Relaxed structures: MoSTe

One point defect at a time was put into MoSTe: S vacancy (site 3 of 4); F interstitial. The perfect cell has 36 atoms. Its lattice was held, and the atoms relaxed.

MoSTe (P3m1), relaxed in rVV10:
{"group": "P3m1", "cell": {"a": 3.401, "c": 26.634}, "sites": [["Mo", "1b", "1/3", "2/3", 0.141], ["Mo", "1b", "1/3", "2/3", 0.615], ["Mo", "1c", "2/3", "1/3", 0.3906], ["Mo", "1c", "2/3", "1/3", 0.8647], ["S", "1b", "1/3", "2/3", 0.446], ["S", "1c", "2/3", "1/3", 0.1967], ["S", "1c", "2/3", "1/3", 0.558], ["S", "1c", "2/3", "1/3", 0.672], ["Te", "1b", "1/3", "2/3", 0.3181], ["Te", "1b", "1/3", "2/3", 0.7931], ["Te", "1b", "1/3", "2/3", 0.936], ["Te", "1c", "2/3", "1/3", 0.0686]]}

A neutral S vacancy (site 3 of 4) in MoSTe (P3m1), 36-atom cell, spin-polarized, relaxed in rVV10:
{"group": "P31m", "cell": {"a": 5.891, "c": 26.634}, "sites": [["Mo", "1a", 0, 0, 0.1329], ["Mo", "1a", 0, 0, 0.6084], ["Mo", "2b", "1/3", "2/3", 0.1335], ["Mo", "2b", "1/3", "2/3", 0.6083], ["Mo", "3c", 0, 0.3333, 0.8576], ["Mo", "3c", 0, 0.4023, 0.3832], ["S", "1a", 0, 0, 0.3807], ["S", "1a", 0, 0, 0.8018], ["S", "2b", "1/3", "2/3", 0.3212], ["S", "2b", "1/3", "2/3", 0.4452], ["S", "2b", "1/3", "2/3", 0.8018], ["S", "3c", 0, 0.3329, 0.5529], ["Te", "1a", 0, 0, 0.93], ["Te", "2b", "1/3", "2/3", 0.9299], ["Te", "3c", 0, 0.3318, 0.2049], ["Te", "3c", 0, 0.3334, 0.6808], ["Te", "3c", 0, 0.3339, 0.062]]}
